Relaxed structures: LaLuO3

In LaLuO3, one La atom in 8 was replaced by Sr, Ba or Hf. All runs used one cell of 40 atoms, in which the atoms and the lattice relaxed.

LaLuO3 (Pnma), relaxed in r2SCAN:
{"group": "Pnma", "cell": {"a": 6.009, "b": 8.372, "c": 5.818}, "sites": [["La", "4c", 0.0491, 0.25, 0.4856], ["Lu", "4a", 0, 0, 0], ["O", "4c", 0.0503, 0.75, 0.12], ["O", "8d", 0.1964, 0.5637, 0.6947]]}

LaLuO3 (Pnma), relaxed in r2SCAN+D3(BJ)-ATM:
{"group": "Pnma", "cell": {"a": 5.998, "b": 8.35, "c": 5.807}, "sites": [["La", "4c", 0.0493, 0.25, 0.4857], ["Lu", "4a", 0, 0, 0], ["O", "4c", 0.0501, 0.75, 0.1199], ["O", "8d", 0.1962, 0.5635, 0.6945]]}

Sr substituting for La in LaLuO3 (Pnma), 1 in 8, relaxed in r2SCAN:
40
Lattice="-5.9971 0 -5.8254 5.9989 0 -5.8274 0 -8.3592 0" pbc="T T T"
Lu 0.007 -8.353 -11.64
Lu 0.007 -4.186 -11.64
O 0.287 -2.09 -10.959
O -1.239 -7.873 -9.938
O -1.239 -4.665 -9.938
Sr 0.263 -6.269 -8.785
Lu 2.982 -8.342 -8.737
Lu 2.982 -4.197 -8.737
La -0.3 -2.09 -8.649
O -3.303 -6.269 -8.057
O 2.772 -6.269 -8.044
O 1.204 -3.622 -7.572
O 1.204 -0.558 -7.572
O -1.798 -3.64 -6.989
O 4.199 -3.639 -6.986
O -1.798 -0.54 -6.989
O 4.199 -0.54 -6.986
O -0.345 -6.269 -6.396
La -3.299 -2.09 -5.885
La 2.714 -2.09 -5.921
Lu -0.001 -8.354 -5.826
La -2.715 -6.269 -5.759
Lu -0.001 -4.185 -5.826
La 3.313 -6.269 -5.728
O 0.292 -2.09 -5.132
O -4.116 -7.915 -4.751
O -4.116 -4.623 -4.751
O 1.806 -7.825 -4.682
O 1.806 -4.714 -4.682
O -1.165 -7.881 -4.023
O -1.165 -4.658 -4.023
O -2.717 -2.09 -3.589
O 3.265 -2.09 -3.599
La 0.279 -6.269 -3.008
Lu 2.996 -4.176 -2.921
Lu 2.996 -0.003 -2.921
La -0.318 -2.09 -2.83
O 1.182 -3.651 -1.774
O 1.182 -0.529 -1.774
O -0.27 -6.269 -0.691

Sr substituting for La in LaLuO3 (Pnma), 1 in 8, relaxed in PBEsol:
40
Lattice="-5.964 0 -5.7866 5.9678 0 -5.7905 0 -8.3089 0" pbc="T T T"
Lu 0.01 -8.302 -11.566
Lu 0.01 -4.161 -11.566
O 0.293 -2.077 -10.874
O -1.236 -7.808 -9.878
O -1.236 -4.655 -9.878
Lu 2.966 -8.291 -8.681
Sr 0.258 -6.232 -8.728
Lu 2.966 -4.172 -8.681
La -0.306 -2.077 -8.584
O -3.291 -6.232 -7.989
O 2.741 -6.232 -7.982
O 1.203 -3.584 -7.517
O 1.203 -0.57 -7.517
O -1.782 -3.602 -6.949
O 4.18 -3.603 -6.946
O -1.782 -0.553 -6.949
O 4.18 -0.551 -6.946
O -0.353 -6.232 -6.366
La -3.291 -2.077 -5.851
La 2.693 -2.077 -5.891
Lu 0 -8.306 -5.785
Lu 0 -4.158 -5.785
La -2.691 -6.232 -5.713
La 3.304 -6.232 -5.685
O 0.304 -2.077 -5.082
O -4.087 -7.867 -4.727
O -4.087 -4.596 -4.727
O 1.794 -7.761 -4.647
O 1.794 -4.703 -4.647
O -1.158 -7.822 -3.996
O -1.158 -4.641 -3.996
O -2.692 -2.077 -3.578
O 3.262 -2.077 -3.592
La 0.29 -6.232 -2.996
Lu 2.979 -4.15 -2.902
Lu 2.979 -0.005 -2.902
La -0.326 -2.077 -2.804
O 1.178 -3.613 -1.761
O 1.178 -0.541 -1.761
O -0.276 -6.232 -0.7

Sr substituting for La in LaLuO3 (Pnma), 1 in 8, relaxed in r2SCAN+D3(BJ)-ATM:
40
Lattice="-5.9851 0 -5.814 5.9866 0 -5.8156 0 -8.3376 0" pbc="T T T"
Lu 0.007 -8.331 -11.617
Lu 0.007 -4.176 -11.617
O 0.284 -2.084 -10.939
O -1.234 -7.855 -9.915
O -1.234 -4.652 -9.915
Sr 0.266 -6.253 -8.768
Lu 2.975 -8.321 -8.719
Lu 2.975 -4.186 -8.719
La -0.301 -2.084 -8.634
O -3.295 -6.253 -8.042
O 2.766 -6.253 -8.028
O 1.2 -3.613 -7.558
O 1.2 -0.556 -7.558
O -1.796 -3.632 -6.974
O 4.189 -3.632 -6.97
O -1.796 -0.537 -6.974
O 4.189 -0.536 -6.97
O -0.341 -6.253 -6.386
La -3.293 -2.084 -5.873
La 2.707 -2.084 -5.908
Lu -0.001 -8.332 -5.815
Lu -0.001 -4.174 -5.815
La -2.707 -6.253 -5.748
La 3.307 -6.253 -5.719
O 0.289 -2.084 -5.122
O -4.107 -7.896 -4.742
O 1.804 -7.807 -4.674
O 1.804 -4.699 -4.674
O -4.107 -4.61 -4.742
O -1.162 -7.862 -4.014
O -1.162 -4.644 -4.014
O -2.713 -2.084 -3.581
O 3.256 -2.084 -3.59
La 0.279 -6.253 -3.001
Lu 2.991 -4.166 -2.915
Lu 2.991 -0.002 -2.915
La -0.318 -2.084 -2.826
O 1.178 -3.644 -1.773
O 1.178 -0.524 -1.773
O -0.268 -6.253 -0.688

Ba substituting for La in LaLuO3 (Pnma), 1 in 8, relaxed in r2SCAN:
40
Lattice="-6.0073 0 -5.8541 6.0024 0 -5.8491 0 -8.3866 0" pbc="T T T"
O 0.286 -2.097 -10.997
O -1.321 -7.938 -10.066
O -1.321 -4.642 -10.066
Lu 2.986 -8.379 -8.775
Ba 0.2 -6.29 -8.784
Lu 2.986 -4.201 -8.775
La -0.298 -2.097 -8.679
O -3.283 -6.29 -8.106
O 2.867 -6.29 -8.087
O 1.21 -3.635 -7.584
O 1.21 -0.558 -7.584
O -1.781 -3.661 -7.049
O 4.215 -3.62 -7.039
O 4.215 -0.573 -7.039
O -1.781 -0.533 -7.049
O -0.377 -6.29 -6.265
La -3.309 -2.097 -5.916
La 2.741 -2.097 -5.941
La -2.759 -6.29 -5.805
Lu -0.009 -4.175 -5.821
Lu -0.009 -0.019 -5.821
La 3.313 -6.29 -5.745
O 0.299 -2.097 -5.145
O -4.104 -7.972 -4.793
O -4.104 -4.608 -4.793
O 1.79 -7.84 -4.69
O 1.79 -4.74 -4.69
O -1.142 -7.97 -3.998
O -1.142 -4.61 -3.998
O -2.74 -2.097 -3.62
O 3.261 -2.097 -3.606
La 0.256 -6.29 -3.046
Lu 2.973 -4.175 -2.94
Lu 2.973 -0.018 -2.94
La -0.337 -2.097 -2.842
O 1.192 -3.644 -1.775
O 1.192 -0.549 -1.775
O -0.236 -6.29 -0.689
Lu 0.008 -4.189 -0.011
Lu 0.008 -0.004 -0.011

Ba substituting for La in LaLuO3 (Pnma), 1 in 8, relaxed in PBEsol:
40
Lattice="-5.973 0 -5.8148 5.9707 0 -5.8125 0 -8.3347 0" pbc="T T T"
O 0.291 -2.084 -10.91
O -1.316 -7.864 -10.004
O -1.316 -4.638 -10.004
Lu 2.97 -8.326 -8.72
Ba 0.203 -6.251 -8.727
Lu 2.97 -4.176 -8.72
La -0.302 -2.084 -8.613
O -3.272 -6.251 -8.037
O 2.835 -6.251 -8.025
O 1.207 -3.598 -7.53
O 1.207 -0.569 -7.53
O -1.767 -3.622 -7.006
O 4.195 -3.585 -6.998
O 4.195 -0.582 -6.998
O -1.767 -0.546 -7.006
O -0.384 -6.251 -6.24
La -3.301 -2.084 -5.883
La 2.718 -2.084 -5.914
La -2.736 -6.251 -5.76
Lu -0.009 -4.146 -5.78
Lu -0.009 -0.021 -5.78
La 3.302 -6.251 -5.702
O 0.316 -2.084 -5.095
O -4.077 -7.92 -4.767
O -4.077 -4.582 -4.767
O 1.776 -7.773 -4.655
O 1.776 -4.729 -4.655
O -1.134 -7.912 -3.969
O -1.134 -4.59 -3.969
O -2.715 -2.084 -3.607
O 3.263 -2.084 -3.602
La 0.269 -6.251 -3.034
Lu 2.957 -4.147 -2.922
Lu 2.957 -0.02 -2.922
La -0.345 -2.084 -2.816
O 1.189 -3.604 -1.761
O 1.189 -0.564 -1.761
O -0.242 -6.251 -0.7
Lu 0.007 -4.164 -0.012
Lu 0.007 -0.003 -0.012

Ba substituting for La in LaLuO3 (Pnma), 1 in 8, relaxed in r2SCAN+D3(BJ)-ATM:
40
Lattice="-5.9941 0 -5.8425 5.9902 0 -5.8385 0 -8.3649 0" pbc="T T T"
O 0.285 -2.091 -10.978
O -1.315 -7.92 -10.044
O -1.315 -4.627 -10.044
Lu 2.979 -8.358 -8.759
Ba 0.202 -6.274 -8.766
Lu 2.979 -4.189 -8.759
La -0.298 -2.091 -8.665
O -3.274 -6.274 -8.091
O 2.863 -6.274 -8.073
O 1.207 -3.626 -7.57
O 1.207 -0.557 -7.57
O -1.778 -3.653 -7.034
O 4.205 -3.614 -7.024
O 4.205 -0.569 -7.024
O -1.778 -0.529 -7.034
O -0.372 -6.274 -6.253
La -3.302 -2.091 -5.905
La 2.734 -2.091 -5.928
La -2.75 -6.274 -5.793
Lu -0.008 -4.163 -5.81
Lu -0.008 -0.019 -5.81
La 3.306 -6.274 -5.737
O 0.299 -2.091 -5.135
O -4.095 -7.953 -4.785
O -4.095 -4.594 -4.785
O 1.788 -7.822 -4.684
O 1.788 -4.726 -4.684
O -1.139 -7.951 -3.99
O -1.139 -4.596 -3.99
O -2.736 -2.091 -3.612
O 3.252 -2.091 -3.597
La 0.256 -6.274 -3.04
Lu 2.968 -4.165 -2.934
Lu 2.968 -0.018 -2.934
La -0.337 -2.091 -2.837
O 1.189 -3.637 -1.774
O 1.189 -0.546 -1.774
O -0.234 -6.274 -0.687
Lu 0.008 -4.179 -0.011
Lu 0.008 -0.004 -0.011

Ba substituting for La in LaLuO3 (Pnma), 1 in 8, relaxed in HSE06:
40
Lattice="-6.0272 0 -5.8483 6.0197 0 -5.8406 0 -8.418 0" pbc="T T T"
O 0.304 -2.104 -10.954
O -1.329 -7.932 -10.054
O -1.329 -4.695 -10.054
Lu 2.995 -8.408 -8.766
Ba 0.202 -6.313 -8.775
Lu 2.995 -4.219 -8.766
La -0.307 -2.104 -8.645
O -3.324 -6.313 -8.076
O 2.834 -6.313 -8.052
O 1.21 -3.627 -7.575
O 1.21 -0.582 -7.575
O -1.787 -3.644 -7.044
O 4.223 -3.613 -7.026
O -1.787 -0.565 -7.044
O 4.223 -0.596 -7.026
O -0.418 -6.313 -6.277
La 2.734 -2.104 -5.956
La -3.327 -2.104 -5.917
La -2.776 -6.313 -5.8
Lu -0.015 -4.19 -5.809
Lu -0.015 -0.019 -5.809
La 3.328 -6.313 -5.726
O 0.326 -2.104 -5.114
O -4.107 -7.99 -4.801
O -4.107 -4.637 -4.801
O 1.795 -7.843 -4.686
O 1.795 -4.784 -4.686
O -1.133 -7.984 -3.976
O -1.133 -4.643 -3.976
O -2.719 -2.104 -3.638
O 3.301 -2.104 -3.637
La 0.272 -6.313 -3.054
Lu 2.981 -4.185 -2.938
Lu 2.981 -0.024 -2.938
La -0.348 -2.104 -2.83
O 1.197 -3.629 -1.773
O 1.197 -0.58 -1.773
O -0.256 -6.313 -0.708
Lu 0.009 -4.201 -0.011
Lu 0.009 -0.008 -0.011

Hf substituting for La in LaLuO3 (Pnma), 1 in 8, spin-polarized, relaxed in r2SCAN:
40
Lattice="-6.0448 0 -5.8586 5.9162 0 -5.7257 0 -8.3145 0" pbc="T T T"
O 0.085 -2.079 -10.89
O -0.949 -7.725 -9.454
O -0.949 -4.747 -9.454
Hf 0.318 -6.236 -8.869
Lu -3.015 -8.26 -8.732
Lu -3.015 -4.212 -8.732
La -0.345 -2.079 -8.581
O 2.333 -6.236 -8.174
O -3.411 -6.236 -8.003
O 1.192 -3.524 -7.47
O 1.192 -0.633 -7.47
O -0.186 -6.236 -6.858
O -1.922 -3.661 -6.895
O 4.109 -3.634 -6.947
O -1.922 -0.497 -6.895
O 4.109 -0.523 -6.947
La -3.421 -2.079 -5.991
La 3.031 -6.236 -5.909
La 2.611 -2.079 -5.857
Lu -0.07 -8.311 -5.832
Lu -0.07 -4.161 -5.832
Lu 5.832 -8.269 -5.674
La -2.767 -6.236 -5.727
Lu 5.832 -4.203 -5.674
O 0.215 -2.079 -5.087
O 1.712 -7.779 -4.587
O -4.332 -7.669 -4.643
O -4.332 -4.803 -4.643
O 1.712 -4.693 -4.587
O -1.27 -7.686 -4.12
O -1.27 -4.786 -4.12
O -2.756 -2.079 -3.712
O 3.301 -2.079 -3.531
La 0.283 -6.236 -2.977
Lu -3.039 -4.123 -2.978
Lu -3.039 -0.035 -2.978
La -0.288 -2.079 -2.765
O 1.182 -3.655 -1.695
O 1.182 -0.502 -1.695
O -0.435 -6.236 -0.7

Hf substituting for La in LaLuO3 (Pnma), 1 in 8, spin-polarized, relaxed in PBEsol:
40
Lattice="-6.0142 0 -5.8228 5.8813 0 -5.6857 0 -8.2688 0" pbc="T T T"
O 0.094 -2.067 -10.807
O -0.961 -7.683 -9.404
O -0.961 -4.72 -9.404
Hf 0.325 -6.202 -8.829
Lu -3.004 -8.214 -8.678
Lu -3.004 -4.189 -8.678
La -0.362 -2.067 -8.516
O 2.326 -6.202 -8.09
O -3.41 -6.202 -7.935
O 1.186 -3.492 -7.421
O 1.186 -0.642 -7.421
O -1.907 -3.63 -6.858
O 4.082 -3.611 -6.897
O -1.907 -0.504 -6.858
O 4.082 -0.524 -6.897
O -0.193 -6.202 -6.815
La -3.411 -2.067 -5.967
La 3.011 -6.202 -5.867
Lu -0.07 -8.263 -5.797
Lu -0.07 -4.14 -5.797
La 2.592 -2.067 -5.816
La -2.738 -6.202 -5.688
Lu 5.799 -8.229 -5.633
Lu 5.799 -4.174 -5.633
O 0.229 -2.067 -5.04
O 1.704 -7.714 -4.562
O -4.317 -7.604 -4.602
O -4.317 -4.799 -4.602
O 1.704 -4.689 -4.562
O -1.266 -7.631 -4.099
O -1.266 -4.772 -4.099
O -2.722 -2.067 -3.707
O 3.28 -2.067 -3.509
La 0.281 -6.202 -2.961
Lu -3.022 -4.093 -2.962
Lu -3.022 -0.041 -2.962
La -0.297 -2.067 -2.742
O 1.178 -3.624 -1.679
O 1.178 -0.51 -1.679
O -0.463 -6.202 -0.696

Hf substituting for La in LaLuO3 (Pnma), 1 in 8, spin-polarized, relaxed in r2SCAN+D3(BJ)-ATM:
40
Lattice="-6.0344 0 -5.8474 5.9044 0 -5.7131 0 -8.2954 0" pbc="T T T"
O 0.081 -2.074 -10.865
O -0.954 -7.707 -9.439
O -0.954 -4.737 -9.439
Hf 0.316 -6.222 -8.852
Lu -3.012 -8.242 -8.717
Lu -3.012 -4.201 -8.717
La -0.348 -2.074 -8.557
O 2.331 -6.222 -8.153
O -3.405 -6.222 -7.987
O 1.19 -3.517 -7.455
O 1.19 -0.631 -7.455
O -1.916 -3.65 -6.886
O 4.101 -3.627 -6.931
O -1.916 -0.498 -6.886
O 4.101 -0.52 -6.931
O -0.191 -6.222 -6.844
La -3.419 -2.074 -5.981
La 3.032 -6.222 -5.892
Lu -0.071 -8.289 -5.821
Lu -0.071 -4.154 -5.821
La 2.603 -2.074 -5.844
Lu 5.82 -8.252 -5.66
La -2.761 -6.222 -5.718
Lu 5.82 -4.191 -5.66
O 0.213 -2.074 -5.077
O 1.706 -7.761 -4.577
O -4.326 -7.652 -4.632
O -4.326 -4.791 -4.632
O 1.706 -4.682 -4.577
O -1.268 -7.669 -4.112
O -1.268 -4.774 -4.112
O -2.748 -2.074 -3.705
O 3.29 -2.074 -3.526
La 0.283 -6.222 -2.969
Lu -3.033 -4.113 -2.971
Lu -3.033 -0.034 -2.971
La -0.288 -2.074 -2.762
O 1.182 -3.645 -1.689
O 1.182 -0.503 -1.689
O -0.431 -6.222 -0.698

Hf substituting for La in LaLuO3 (Pnma), 1 in 8, spin-polarized, relaxed in HSE06:
40
Lattice="-6.0452 0 -5.8553 5.9163 0 -5.7223 0 -8.3457 0" pbc="T T T"
O 0.114 -2.086 -10.868
O -0.942 -7.753 -9.445
O -0.942 -4.766 -9.445
Hf 0.313 -6.259 -8.859
Lu -3.016 -8.289 -8.726
Lu -3.016 -4.23 -8.726
La -0.351 -2.086 -8.576
O 2.323 -6.259 -8.169
O -3.423 -6.259 -7.98
O 1.189 -3.519 -7.465
O 1.189 -0.654 -7.465
O -0.201 -6.259 -6.855
O -1.92 -3.653 -6.896
O 4.108 -3.63 -6.941
O -1.92 -0.52 -6.896
O 4.108 -0.543 -6.941
La -3.419 -2.086 -5.992
La 3.026 -6.259 -5.902
La 2.607 -2.086 -5.866
Lu -0.069 -4.173 -5.828
Lu -0.069 0 -5.828
Lu 5.832 -8.297 -5.672
La -2.769 -6.259 -5.71
Lu 5.832 -4.221 -5.672
O 0.238 -2.086 -5.059
O 1.7 -7.789 -4.572
O -4.328 -7.69 -4.648
O -4.328 -4.829 -4.648
O 1.7 -4.73 -4.572
O -1.275 -7.701 -4.122
O -1.275 -4.817 -4.122
O -2.738 -2.086 -3.72
O 3.318 -2.086 -3.557
La 0.282 -6.259 -2.991
Lu -3.043 -4.137 -2.976
Lu -3.043 -0.036 -2.976
La -0.284 -2.086 -2.755
O 1.181 -3.647 -1.696
O 1.181 -0.526 -1.696
O -0.447 -6.259 -0.719
